Relaxed structures from a DFT study of Mg on Si's site in GeSi (F-43m)

They can include metastable forms and reference structures, such as a clean host or a free molecule. Learned potentials proposed many of the starting structures, and made any amorphous part.

A periodic cell (Ge27MgSi26), relaxed in r2SCAN:
54
Lattice="-8.3202 0 8.3202 0 8.3202 8.3202 -8.3202 8.3202 0" pbc="T T T"
Ge -8.31 5.554 2.784
Ge -2.807 5.58 2.772
Ge -0.143 2.966 2.934
Si -4.169 4.151 4.15
Si -6.896 6.95 4.138
Si -9.696 9.671 4.166
Ge -5.547 5.579 5.515
Ge -2.766 2.796 5.554
Ge -11.083 5.531 5.557
Ge -8.295 8.308 5.552
Ge -5.529 11.07 5.553
Ge -8.307 13.9 5.592
Si -6.932 4.184 6.893
Si -9.701 6.931 6.938
Si -4.14 6.92 6.927
Si -12.475 9.67 6.945
Si -6.92 9.695 6.945
Si -9.683 12.47 6.957
Ge -5.384 2.967 8.174
Ge -8.316 5.543 8.324
Ge -13.857 5.554 8.329
Ge -16.615 8.35 8.342
Ge -11.087 8.308 8.344
Ge -5.534 8.298 8.325
Ge -8.3 11.08 8.34
Ge -2.76 11.069 8.317
Ge -11.046 13.901 8.333
Si -9.747 4.184 9.707
Si -6.924 6.915 9.715
Si -12.503 6.951 9.741
Si -9.694 9.695 9.72
Si -4.152 9.694 9.709
Mg -15.25 9.908 9.71
Si -12.422 12.505 9.725
Si -6.923 12.483 9.717
Si -9.669 15.265 9.69
Ge -8.315 8.298 11.107
Ge -13.881 8.353 11.081
Ge -11.086 11.069 11.112
Ge -5.549 11.073 11.091
Ge -13.853 13.866 11.108
Ge -11.08 16.626 11.085
Si -9.714 6.92 12.499
Si -12.482 9.653 12.477
Si -6.931 9.694 12.488
Si -15.239 12.505 12.538
Si -9.693 12.469 12.487
Si -12.465 15.249 12.496
Ge -11.089 8.343 13.872
Ge -8.321 11.069 13.88
Ge -13.875 16.626 13.88
Si -9.692 9.651 15.268
Si -12.474 12.469 15.266
Si -15.273 15.265 15.29

A periodic cell (Ge27MgSi26, atomic moments summing to 1.1 μB), relaxed in r2SCAN:
54
Lattice="-8.3202 0 8.3202 0 8.3202 8.3202 -8.3202 8.3202 0" pbc="T T T"
Ge -8.311 5.543 2.782
Ge -0.142 2.923 2.911
Si -6.908 6.948 4.138
Si -4.166 4.159 4.152
Si -9.718 9.684 4.182
Ge -2.77 2.78 5.546
Ge -5.556 5.564 5.52
Ge -8.305 8.302 5.547
Ge -2.776 8.316 5.54
Ge -5.53 11.062 5.543
Si -6.942 4.178 6.899
Si -9.705 6.925 6.932
Si -4.155 6.921 6.929
Si -12.456 9.683 6.917
Si -6.929 9.7 6.935
Si -9.692 12.477 6.944
Ge -5.404 2.922 8.177
Ge -13.857 5.543 8.323
Ge -8.316 5.538 8.322
Ge -11.09 8.303 8.331
Ge -5.542 8.305 8.318
Ge -0.03 8.29 8.283
Ge -8.31 11.081 8.327
Ge -2.767 11.068 8.311
Ge -11.066 13.883 8.327
Si -9.741 4.18 9.693
Si -6.929 6.925 9.707
Si -12.501 6.95 9.724
Si -9.702 9.7 9.708
Si -4.158 9.699 9.706
Mg -15.268 9.873 9.69
Si -12.441 12.491 9.727
Si -6.93 12.483 9.707
Si -9.684 15.258 9.708
Ge -11.12 5.568 11.082
Ge -13.869 8.323 11.091
Ge -8.319 8.306 11.095
Ge -11.092 11.063 11.109
Ge -5.548 11.082 11.087
Ge -13.863 13.859 11.093
Ge -11.091 16.628 11.088
Si -9.707 6.922 12.482
Si -12.487 9.654 12.469
Si -6.931 9.699 12.478
Si -15.232 12.49 12.514
Si -9.7 12.468 12.48
Si -12.473 15.243 12.484
Ge -8.324 11.067 13.871
Ge -11.089 13.848 13.869
Ge -16.629 13.88 13.887
Ge -13.869 16.627 13.865
Si -9.708 9.665 15.249
Si -12.479 12.467 15.256
Si -15.253 15.257 15.27

A periodic cell (Ge27MgSi26, charge +2), relaxed in r2SCAN:
54
Lattice="-8.3202 0 8.3202 0 8.3202 8.3202 -8.3202 8.3202 0" pbc="T T T"
Ge -5.534 5.541 0.023
Ge -8.293 5.541 2.792
Ge -2.792 5.575 2.791
Ge -5.491 8.305 2.834
Ge -0.181 2.984 2.963
Si -4.166 4.151 4.153
Si -6.916 6.943 4.157
Si -9.71 9.652 4.196
Ge -5.53 5.57 5.535
Ge -2.776 8.316 5.544
Ge -2.76 2.819 5.558
Ge -11.083 5.551 5.558
Ge -0.005 5.567 5.571
Ge -8.288 8.313 5.575
Ge -5.52 11.073 5.577
Si -6.968 4.183 6.905
Si -9.701 6.935 6.938
Si -4.156 6.932 6.947
Si -12.444 9.652 6.927
Si -6.917 9.706 6.953
Si -9.67 12.467 6.968
Ge -5.357 2.983 8.135
Ge -0.118 8.243 8.197
Ge -8.31 5.568 8.331
Ge -2.743 5.569 8.313
Ge -5.54 8.315 8.334
Ge -8.293 11.081 8.347
Ge -2.789 11.085 8.319
Ge -11.066 8.315 8.351
Si -9.735 4.182 9.67
Si -12.487 6.946 9.715
Si -6.922 6.931 9.717
Si -9.687 9.706 9.722
Si -4.159 9.705 9.712
Mg -15.271 9.789 9.692
Si -6.922 12.48 9.719
Si -12.437 12.485 9.77
Si -9.686 15.25 9.752
Ge -5.537 5.566 11.103
Ge -8.306 8.315 11.099
Ge -2.783 8.323 11.094
Ge -11.062 11.073 11.122
Ge -5.546 11.083 11.093
Si -9.693 6.933 12.483
Si -12.472 9.691 12.487
Si -6.928 9.705 12.479
Si -15.193 12.487 12.523
Si -9.701 12.493 12.491
Si -12.466 15.252 12.495
Ge -5.547 8.322 13.856
Ge -8.32 11.084 13.851
Si -9.727 9.715 15.233
Si -12.471 12.493 15.259
Si -15.216 15.248 15.27

A periodic cell (Ge27MgSi26, charge -1, atomic moments summing to 0.6 μB), relaxed in r2SCAN:
54
Lattice="-8.3202 0 8.3202 0 8.3202 8.3202 -8.3202 8.3202 0" pbc="T T T"
Ge -8.314 5.551 2.78
Ge -0.101 2.902 2.885
Si -6.887 6.942 4.138
Si -4.155 4.156 4.159
Si -9.701 9.689 4.168
Ge -5.556 5.56 5.523
Ge -8.298 8.297 5.539
Ge -11.084 11.08 5.55
Si -6.917 4.175 6.906
Si -9.698 6.923 6.933
Si -4.139 6.919 6.923
Si -12.467 9.688 6.933
Si -6.923 9.697 6.932
Si -9.692 12.474 6.941
Ge -5.422 2.904 8.214
Ge -13.853 5.549 8.317
Ge -8.31 5.531 8.324
Ge -16.608 8.321 8.341
Ge -11.092 8.298 8.335
Ge -5.531 8.303 8.316
Ge -8.306 11.08 8.328
Ge -11.056 13.882 8.339
Si -9.731 4.178 9.715
Si -12.495 6.942 9.743
Si -6.925 6.926 9.709
Si -9.701 9.698 9.712
Si -4.147 9.7 9.706
Mg -15.251 9.875 9.703
Si -12.435 12.499 9.708
Si -6.924 12.486 9.709
Si -9.675 15.263 9.678
Ge -11.113 5.562 11.079
Ge -13.884 8.326 11.068
Ge -8.318 8.302 11.104
Ge -11.1 11.064 11.106
Ge -5.542 11.082 11.091
Ge -13.859 13.853 11.096
Ge -11.076 16.622 11.084
Si -9.711 6.918 12.496
Si -12.49 9.636 12.463
Si -6.926 9.698 12.486
Si -15.25 12.495 12.515
Si -9.692 12.458 12.48
Si -12.47 15.245 12.484
Ge -11.087 8.34 13.868
Ge -13.85 11.062 13.851
Ge -8.318 11.065 13.889
Ge -11.085 13.843 13.868
Ge -16.615 13.878 13.896
Ge -13.87 16.619 13.878
Si -9.68 9.639 15.273
Si -12.475 12.457 15.257
Si -15.278 15.259 15.277
Ge -11.066 11.066 16.633

A periodic cell (Ge27MgSi26, charge +1, atomic moments summing to 0.5 μB), relaxed in r2SCAN:
54
Lattice="-8.3202 0 8.3202 0 8.3202 8.3202 -8.3202 8.3202 0" pbc="T T T"
Ge -5.532 5.551 0.018
Ge -8.299 5.551 2.792
Ge -2.797 5.577 2.781
Ge -0.163 2.972 2.947
Si -6.899 6.95 4.148
Si -4.163 4.152 4.157
Si -9.703 9.654 4.184
Ge -5.539 5.574 5.528
Ge -2.762 2.8 5.557
Ge -11.083 5.542 5.558
Ge -8.287 8.308 5.566
Ge -5.517 11.071 5.564
Ge -8.313 13.887 5.577
Si -6.951 4.184 6.901
Si -9.7 6.933 6.939
Si -4.145 6.924 6.938
Si -12.456 9.654 6.936
Si -6.915 9.704 6.95
Si -9.677 12.467 6.962
Ge -5.372 2.971 8.156
Ge -8.311 5.56 8.33
Ge -5.533 8.309 8.328
Ge -0.051 8.288 8.265
Ge -8.296 11.083 8.344
Ge -2.773 11.078 8.316
Ge -11.059 13.889 8.327
Ge -11.073 8.309 8.353
Si -9.74 4.184 9.687
Si -6.922 6.931 9.717
Si -12.495 6.952 9.735
Si -9.69 9.704 9.724
Si -4.156 9.704 9.711
Mg -15.281 9.854 9.68
Si -6.922 12.485 9.719
Si -9.681 15.251 9.723
Si -12.432 12.49 9.753
Ge -13.863 8.344 11.101
Ge -8.312 8.31 11.107
Ge -2.774 8.314 11.088
Ge -11.074 11.07 11.124
Ge -5.545 11.085 11.095
Ge -13.856 13.878 11.104
Si -9.703 6.925 12.494
Si -12.482 9.666 12.477
Si -6.929 9.704 12.483
Si -15.211 12.491 12.528
Si -9.695 12.483 12.489
Si -12.465 15.25 12.495
Ge -11.095 8.33 13.865
Ge -5.552 8.314 13.866
Ge -8.322 11.077 13.868
Si -9.711 9.681 15.248
Si -12.472 12.483 15.264
Si -15.243 15.25 15.276

A periodic cell (Ge27MgSi26, charge -2), relaxed in r2SCAN:
54
Lattice="-8.3202 0 8.3202 0 8.3202 8.3202 -8.3202 8.3202 0" pbc="T T T"
Ge -5.512 2.773 2.738
Ge -8.288 5.557 2.739
Ge -0.025 2.797 2.784
Si -4.13 4.175 4.131
Si -6.867 6.947 4.119
Si -9.687 9.731 4.133
Ge -8.286 2.758 5.534
Ge -5.548 5.553 5.504
Ge -8.288 8.313 5.503
Ge -11.061 11.073 5.509
Si -6.865 4.157 6.899
Si -9.668 6.923 6.904
Si -4.115 6.931 6.88
Si -12.441 9.738 6.884
Si -6.895 9.707 6.894
Si -9.676 12.487 6.899
Ge -5.46 2.804 8.231
Ge -11.036 2.758 8.284
Ge -8.286 5.511 8.295
Ge -13.832 5.567 8.28
Ge -11.078 8.31 8.281
Ge -5.51 8.303 8.281
Ge -8.286 11.088 8.287
Ge -11.061 13.863 8.306
Mg -15.253 9.745 9.639
Si -12.447 12.477 9.636
Si -9.679 15.249 9.633
Si -9.685 4.161 9.715
Si -6.902 6.924 9.675
Si -12.459 6.95 9.71
Si -9.681 9.702 9.671
Si -4.124 9.706 9.669
Si -6.897 12.493 9.668
Ge -11.081 5.556 11.033
Ge -13.842 8.301 11.057
Ge -8.292 8.31 11.066
Ge -11.085 11.078 11.057
Ge -13.842 13.831 11.055
Ge -11.051 16.628 11.053
Si -12.472 9.656 12.422
Si -15.263 12.47 12.44
Si -9.669 12.466 12.439
Si -12.456 15.246 12.438
Si -9.685 6.925 12.454
Si -6.896 9.704 12.451
Ge -11.066 8.351 13.816
Ge -13.835 11.081 13.803
Ge -11.065 13.85 13.832
Ge -16.585 13.858 13.834
Ge -13.84 16.625 13.85
Si -9.667 9.656 15.225
Si -12.457 12.465 15.226
Si -15.272 15.255 15.221
Ge -8.328 8.267 16.575

A periodic cell (Ge64MgSi63, atomic moments summing to 1.1 μB), relaxed in r2SCAN:
128
Lattice="-11.0936 0 11.0936 0 11.0936 11.0936 -11.0936 11.0936 0" pbc="T T T"
Ge -8.322 5.548 2.772
Ge -11.084 8.336 2.776
Ge -8.262 11.071 2.834
Ge -0.123 2.897 2.889
Si -4.162 4.162 4.157
Si -6.937 6.94 4.157
Si -9.676 9.707 4.168
Si -12.497 12.476 4.183
Ge -8.32 2.772 5.546
Ge -11.092 5.552 5.546
Ge -5.55 5.553 5.543
Ge -13.866 8.32 5.548
Ge -16.638 11.096 5.549
Ge -11.081 11.09 5.547
Ge -8.31 13.857 5.55
Ge -2.785 2.784 5.562
Ge 0.001 5.565 5.566
Ge -8.323 8.317 5.554
Si -6.936 4.163 6.931
Si -9.707 6.944 6.926
Si -4.159 6.933 6.935
Si -12.479 9.71 6.933
Si -6.934 9.71 6.929
Si -15.253 12.479 6.934
Si -9.704 12.481 6.936
Si -12.475 15.253 6.94
Ge -5.532 2.784 8.308
Ge -13.866 5.546 8.321
Ge -8.323 5.572 8.296
Ge -16.64 8.32 8.321
Ge -11.094 8.32 8.318
Ge -5.546 8.326 8.319
Ge -13.867 11.096 8.32
Ge -8.318 11.092 8.323
Ge -11.089 13.864 8.325
Ge -13.861 16.646 8.326
Ge -8.321 16.645 8.323
Si -9.711 4.184 9.678
Si -12.48 6.935 9.707
Si -6.932 6.931 9.705
Si -15.255 9.71 9.708
Si -9.707 9.705 9.707
Si -4.156 9.71 9.708
Si -18.005 12.476 9.69
Si -12.48 12.482 9.708
Si -6.931 12.483 9.707
Si -15.247 15.253 9.713
Si -9.706 15.257 9.708
Si -12.474 18.033 9.713
Ge -8.208 2.896 10.969
Ge -0.078 11.053 11.012
Ge -16.642 5.552 11.095
Ge -11.09 5.553 11.097
Ge -5.528 5.564 11.094
Ge -19.412 8.337 11.102
Ge -13.869 8.32 11.093
Ge -8.317 8.32 11.091
Ge -2.776 8.32 11.097
Ge -16.641 11.09 11.106
Ge -11.092 11.092 11.095
Ge -5.548 11.092 11.094
Ge -13.863 13.864 11.098
Ge -8.319 13.868 11.095
Ge -2.779 13.862 11.087
Ge -11.089 16.643 11.098
Si -12.508 4.183 12.476
Si -15.261 6.944 12.478
Si -9.706 6.939 12.482
Si -18.021 9.708 12.509
Si -12.48 9.706 12.481
Si -6.932 9.705 12.482
Mg -20.805 12.539 12.477
Si -15.252 12.481 12.483
Si -9.706 12.481 12.482
Si -4.162 12.481 12.48
Si -18.005 15.267 12.487
Si -12.479 15.257 12.481
Si -6.932 15.257 12.482
Si -15.247 18.035 12.483
Si -9.706 18.036 12.481
Si -12.482 20.801 12.47
Ge -13.891 5.572 13.865
Ge -8.322 5.55 13.866
Ge -16.635 8.318 13.864
Ge -11.096 8.32 13.87
Ge -13.864 11.092 13.869
Ge -8.318 11.093 13.869
Ge -2.774 11.094 13.864
Ge -16.638 13.857 13.877
Ge -11.092 13.868 13.868
Ge -5.548 13.866 13.867
Ge -13.864 16.645 13.867
Ge -16.637 19.413 13.869
Si -12.475 18.035 15.25
Si -12.482 6.932 15.255
Si -15.258 9.71 15.253
Si -9.705 9.705 15.255
Si -18.001 12.454 15.28
Si -12.481 12.483 15.256
Si -6.932 12.482 15.255
Si -20.794 15.268 15.278
Si -15.252 15.256 15.252
Si -9.706 15.257 15.255
Si -18.025 18.028 15.255
Si -15.253 20.802 15.255
Ge -13.868 8.326 16.641
Ge -11.094 11.092 16.639
Ge -13.869 13.869 16.643
Ge -16.64 16.639 16.641
Ge -19.412 19.412 16.644
Ge -16.619 11.1 16.662
Si -12.48 9.71 18.031
Si -15.255 12.482 18.026
Si -9.708 12.481 18.025
Si -18.029 15.257 18.03
Si -12.479 15.258 18.024
Si -20.798 18.035 18.033
Si -15.253 18.026 18.028
Si -18.026 20.802 18.027
Ge -11.09 8.319 19.409
Ge -13.89 11.1 19.391
Ge -8.324 11.094 19.412
Ge -16.637 13.869 19.412
Ge -11.1 13.862 19.408
Si -12.509 12.466 20.771
Si -15.257 15.258 20.802
Si -18.032 18.035 20.805
Si -20.812 20.799 20.796

A periodic cell (Ge64MgSi63, charge -1, atomic moments summing to 0.6 μB), relaxed in r2SCAN:
128
Lattice="-11.0936 0 11.0936 0 11.0936 11.0936 -11.0936 11.0936 0" pbc="T T T"
Ge -8.322 5.55 2.772
Ge -11.088 8.34 2.771
Ge -13.849 11.09 2.759
Ge -8.29 11.066 2.803
Ge -0.08 2.897 2.859
Si -4.159 4.161 4.156
Si -6.933 6.937 4.161
Si -9.667 9.703 4.161
Si -12.476 12.486 4.158
Ge -11.095 5.548 5.548
Ge -5.548 5.546 5.545
Ge -13.864 8.32 5.545
Ge -11.079 11.09 5.533
Ge -8.327 8.314 5.551
Ge -13.87 13.864 5.551
Si -6.937 4.161 6.934
Si -9.706 6.942 6.929
Si -4.16 6.935 6.933
Si -12.476 9.716 6.925
Si -6.931 9.708 6.927
Si -15.254 12.475 6.933
Si -9.704 12.483 6.928
Si -12.476 15.255 6.932
Ge -11.098 2.762 8.337
Ge -5.543 2.771 8.316
Ge -13.865 5.543 8.321
Ge -8.328 5.568 8.3
Ge -16.642 8.32 8.323
Ge -11.095 8.325 8.316
Ge -5.547 8.325 8.322
Ge -19.428 11.09 8.336
Ge -13.865 11.092 8.322
Ge -8.318 11.094 8.316
Ge -11.091 13.865 8.319
Ge -13.866 16.638 8.321
Si -9.696 4.185 9.683
Si -12.48 6.938 9.706
Si -6.934 6.935 9.706
Si -15.261 9.715 9.711
Si -9.704 9.71 9.704
Si -4.153 9.71 9.704
Si -18.029 12.485 9.71
Si -12.479 12.483 9.707
Si -6.931 12.48 9.706
Si -15.255 15.254 9.711
Si -9.708 15.256 9.707
Si -12.482 18.029 9.705
Ge -8.233 2.898 11.01
Ge -13.85 2.762 11.089
Ge -16.639 5.548 11.091
Ge -11.095 5.547 11.092
Ge -19.416 8.34 11.098
Ge -13.869 8.324 11.091
Ge -8.321 8.321 11.095
Ge -16.654 11.09 11.108
Ge -11.093 11.091 11.093
Ge -5.541 11.095 11.093
Ge -0.026 11.065 11.065
Ge -13.868 13.865 11.096
Ge -8.319 13.867 11.093
Ge -11.093 16.643 11.094
Ge -16.621 16.663 11.1
Ge -13.871 19.408 11.101
Si -12.479 20.794 12.442
Si -12.503 4.184 12.491
Si -15.258 6.942 12.48
Si -9.707 6.932 12.479
Si -18.025 9.703 12.519
Si -12.483 9.71 12.482
Si -6.931 9.71 12.478
Mg -20.8 12.541 12.48
Si -15.259 12.483 12.482
Si -9.707 12.482 12.48
Si -4.152 12.483 12.479
Si -18.001 15.28 12.473
Si -12.479 15.256 12.479
Si -6.933 15.257 12.481
Si -15.248 18.036 12.481
Si -9.707 18.036 12.48
Ge -8.318 5.549 13.869
Ge -13.887 5.568 13.859
Ge -16.636 8.314 13.859
Ge -11.092 8.322 13.866
Ge -5.543 8.325 13.87
Ge -13.871 11.094 13.869
Ge -8.32 11.092 13.867
Ge -16.654 13.856 13.873
Ge -11.094 13.866 13.868
Ge -5.546 13.864 13.864
Ge -13.866 16.64 13.87
Si -15.258 15.249 15.249
Si -12.472 18.034 15.246
Si -15.244 20.809 15.249
Si -12.481 6.935 15.253
Si -15.26 9.708 15.256
Si -9.709 9.71 15.256
Si -18.024 12.439 15.257
Si -12.481 12.48 15.256
Si -6.934 12.483 15.253
Si -20.808 15.28 15.279
Si -9.706 15.257 15.254
Si -18.025 18.032 15.255
Ge -13.865 8.325 16.64
Ge -16.631 11.107 16.649
Ge -11.094 11.094 16.645
Ge -5.548 11.091 16.639
Ge -19.408 13.856 16.626
Ge -13.868 13.868 16.643
Ge -8.323 13.864 16.641
Ge -16.64 16.638 16.641
Ge -19.411 19.418 16.644
Ge -22.18 16.663 16.66
Si -12.483 9.71 18.034
Si -15.254 12.476 18.026
Si -9.708 12.483 18.034
Si -18.032 15.249 18.022
Si -12.473 15.248 18.033
Si -20.8 18.036 18.032
Si -15.252 18.028 18.028
Si -18.031 20.809 18.036
Ge -13.876 11.11 19.404
Ge -16.637 13.868 19.412
Ge -19.411 16.641 19.414
Ge -22.18 19.407 19.409
Si -12.481 12.437 20.799
Si -15.247 15.248 20.806
Si -18.034 18.034 20.808
Si -20.838 20.793 20.8

A periodic cell (Ge64MgSi63, charge +1, atomic moments summing to 0.5 μB), relaxed in r2SCAN:
128
Lattice="-11.0936 0 11.0936 0 11.0936 11.0936 -11.0936 11.0936 0" pbc="T T T"
Ge -8.323 5.554 2.771
Ge -11.084 8.345 2.773
Ge -8.27 11.09 2.826
Ge -0.132 2.936 2.893
Si -4.164 4.162 4.153
Si -6.939 6.942 4.154
Si -9.676 9.713 4.163
Si -12.484 12.471 4.167
Ge -5.545 0.007 5.548
Ge -11.093 5.559 5.543
Ge -5.552 5.561 5.541
Ge -13.865 8.33 5.547
Ge -11.077 11.1 5.547
Ge -2.782 2.795 5.555
Ge -8.323 8.327 5.55
Si -6.94 4.162 6.929
Si -9.711 6.949 6.923
Si -4.159 6.931 6.934
Si -12.479 9.717 6.93
Si -6.933 9.713 6.926
Si -15.253 12.472 6.934
Si -9.702 12.487 6.937
Si -12.472 15.251 6.939
Ge -5.538 2.795 8.311
Ge -13.867 5.554 8.319
Ge -8.318 5.585 8.291
Ge -2.768 5.558 8.325
Ge -16.64 8.33 8.321
Ge -11.094 8.333 8.315
Ge -5.546 8.335 8.317
Ge -13.866 11.103 8.322
Ge -8.316 11.098 8.322
Ge -11.087 13.871 8.327
Si -9.721 4.196 9.673
Si -6.932 6.934 9.706
Si -12.487 6.95 9.7
Si -15.258 9.717 9.708
Si -9.707 9.712 9.706
Si -4.155 9.715 9.705
Si -18.021 12.472 9.701
Si -12.48 12.487 9.707
Si -6.931 12.486 9.706
Si -15.248 15.251 9.715
Si -9.704 15.261 9.708
Si -12.473 18.032 9.713
Ge -8.204 2.936 10.959
Ge -0.084 11.062 11.005
Ge -16.644 5.559 11.093
Ge -11.096 5.576 11.09
Ge -5.526 5.573 11.09
Ge -19.415 8.345 11.102
Ge -13.873 8.333 11.094
Ge -8.316 8.331 11.09
Ge -2.776 8.327 11.091
Ge -16.642 11.101 11.109
Ge -11.093 11.101 11.094
Ge -5.548 11.098 11.091
Ge -13.86 13.871 11.1
Ge -8.319 13.873 11.094
Ge -2.783 13.87 11.085
Ge -11.088 16.647 11.098
Si -12.511 4.194 12.465
Si -15.263 6.949 12.474
Si -9.707 6.947 12.48
Si -18.026 9.714 12.509
Si -12.481 9.712 12.48
Si -6.933 9.712 12.482
Mg -20.812 12.545 12.468
Si -15.25 12.487 12.484
Si -9.706 12.484 12.481
Si -4.165 12.487 12.476
Si -18.007 15.275 12.495
Si -12.479 15.261 12.482
Si -6.934 15.26 12.479
Si -15.249 18.038 12.486
Si -9.707 18.037 12.48
Si -12.483 20.804 12.468
Ge -13.895 5.584 13.869
Ge -8.319 5.573 13.868
Ge -16.639 8.328 13.864
Ge -11.097 8.331 13.871
Ge -5.542 8.332 13.867
Ge -13.866 11.098 13.87
Ge -8.318 11.102 13.869
Ge -2.776 11.103 13.856
Ge -16.635 13.866 13.877
Ge -11.093 13.874 13.867
Ge -5.551 13.871 13.864
Ge -13.863 16.653 13.866
Si -12.476 18.041 15.25
Si -12.481 6.934 15.254
Si -15.261 9.714 15.253
Si -9.705 9.711 15.254
Si -18.005 12.463 15.276
Si -12.482 12.486 15.255
Si -6.931 12.486 15.255
Si -20.786 15.277 15.277
Si -15.251 15.263 15.253
Si -9.708 15.261 15.253
Si -18.021 18.041 15.259
Si -15.25 20.807 15.254
Ge -13.87 8.335 16.64
Ge -8.319 8.331 16.644
Ge -11.096 11.098 16.637
Ge -19.403 13.867 16.646
Ge -13.869 13.875 16.64
Ge -8.322 13.872 16.635
Ge -16.64 16.647 16.64
Ge -11.097 5.575 16.662
Ge -16.624 11.111 16.657
Si -12.483 9.715 18.031
Si -15.259 12.488 18.022
Si -9.71 12.486 18.02
Si -18.027 15.264 18.03
Si -12.483 15.264 18.021
Si -20.796 18.039 18.032
Si -15.254 18.032 18.026
Si -18.026 20.807 18.03
Ge -11.096 8.326 19.408
Ge -13.893 11.111 19.387
Ge -8.33 11.102 19.41
Ge -16.64 13.876 19.412
Ge -11.101 13.87 19.402
Ge -19.414 16.654 19.417
Si -12.512 12.475 20.768
Si -15.258 15.264 20.798
Si -18.031 18.041 20.804
Si -20.815 20.802 20.795

A periodic cell (Ge64MgSi63, charge -2), relaxed in r2SCAN:
128
Lattice="-11.0936 0 11.0936 0 11.0936 11.0936 -11.0936 11.0936 0" pbc="T T T"
Ge -5.546 2.772 2.773
Ge -0.06 2.818 2.832
Ge -11.095 8.339 2.772
Ge -8.289 11.049 2.805
Ge -13.852 11.093 2.773
Si -4.161 4.168 4.16
Si -6.938 6.945 4.158
Si -9.676 9.707 4.164
Si -12.5 12.517 4.175
Ge -8.323 2.772 5.549
Ge -5.553 5.55 5.542
Ge -11.096 11.095 5.528
Ge -8.339 8.314 5.553
Ge -13.887 13.858 5.563
Si -6.936 4.168 6.935
Si -9.707 6.938 6.931
Si -4.163 6.939 6.932
Si -12.476 9.712 6.928
Si -6.935 9.71 6.924
Si -15.256 12.479 6.933
Si -9.712 12.482 6.923
Si -12.484 15.26 6.929
Ge -11.088 2.764 8.345
Ge -13.864 5.538 8.324
Ge -2.773 5.549 8.322
Ge -8.338 5.56 8.306
Ge -11.098 8.316 8.322
Ge -5.552 8.326 8.321
Ge -19.417 11.095 8.339
Ge -13.868 11.087 8.32
Ge -8.324 11.094 8.313
Ge -16.626 13.859 8.303
Ge -11.097 13.867 8.316
Ge -5.548 13.867 8.318
Ge -8.319 16.638 8.317
Si -9.669 4.168 9.701
Si -12.472 6.922 9.716
Si -6.934 6.932 9.703
Si -15.26 9.711 9.714
Si -9.707 9.708 9.704
Si -4.155 9.71 9.704
Si -18.012 12.518 9.69
Si -12.483 12.483 9.705
Si -6.935 12.479 9.705
Si -15.258 15.26 9.704
Si -9.711 15.256 9.706
Si -12.482 18.037 9.705
Ge -8.261 2.819 11.038
Ge -13.844 2.765 11.101
Ge -11.088 5.521 11.101
Ge -19.417 8.339 11.094
Ge -13.866 8.316 11.091
Ge -8.323 8.315 11.092
Ge -0.04 11.042 11.056
Ge -16.66 11.095 11.093
Ge -11.097 11.091 11.092
Ge -5.544 11.093 11.093
Ge -13.871 13.867 11.092
Ge -8.321 13.867 11.092
Ge -11.096 16.645 11.093
Ge -5.546 16.637 11.089
Ge -16.63 16.653 11.105
Ge -13.879 19.404 11.107
Si -18.021 15.264 12.443
Si -12.491 20.796 12.445
Si -12.49 4.17 12.52
Si -15.258 6.938 12.481
Si -9.709 6.928 12.48
Si -18.024 9.706 12.513
Si -12.483 9.708 12.482
Si -6.935 9.708 12.476
Mg -20.808 12.509 12.474
Si -15.264 12.483 12.476
Si -9.709 12.482 12.479
Si -4.154 12.48 12.482
Si -12.482 15.257 12.478
Si -6.935 15.257 12.482
Si -15.257 18.031 12.477
Si -9.711 18.041 12.479
Ge -13.884 5.562 13.852
Ge -16.635 8.314 13.851
Ge -11.096 8.315 13.866
Ge -5.551 8.317 13.87
Ge -13.875 11.094 13.865
Ge -8.322 11.092 13.866
Ge -16.665 13.859 13.861
Ge -11.095 13.867 13.867
Ge -19.422 16.617 13.86
Ge -13.872 16.638 13.869
Ge -8.325 16.645 13.864
Si -18.033 12.443 15.25
Si -15.264 15.243 15.245
Si -18.037 18.017 15.246
Si -12.476 18.031 15.246
Si -15.251 20.805 15.248
Si -12.485 6.932 15.255
Si -15.263 9.71 15.253
Si -9.711 9.708 15.254
Si -12.483 12.48 15.254
Si -6.935 12.483 15.254
Si -20.841 15.262 15.259
Si -9.707 15.257 15.254
Ge -13.867 8.325 16.637
Ge -8.319 8.318 16.638
Ge -16.638 11.11 16.644
Ge -11.095 11.093 16.645
Ge -19.422 13.859 16.616
Ge -13.87 13.866 16.642
Ge -16.643 16.634 16.638
Ge -11.099 16.637 16.643
Ge -13.868 19.41 16.639
Ge -16.644 22.181 16.641
Ge -22.176 16.652 16.651
Si -12.485 9.711 18.034
Si -15.258 12.475 18.025
Si -9.708 12.481 18.035
Si -18.038 15.244 18.017
Si -12.472 15.241 18.037
Si -20.804 18.03 18.025
Si -15.254 18.022 18.028
Si -18.036 20.805 18.034
Ge -13.876 11.112 19.406
Ge -22.174 19.405 19.403
Ge -16.642 19.41 19.414
Si -12.48 12.442 20.803
Si -15.246 15.242 20.81
Si -18.036 18.032 20.806
Si -20.837 20.797 20.793
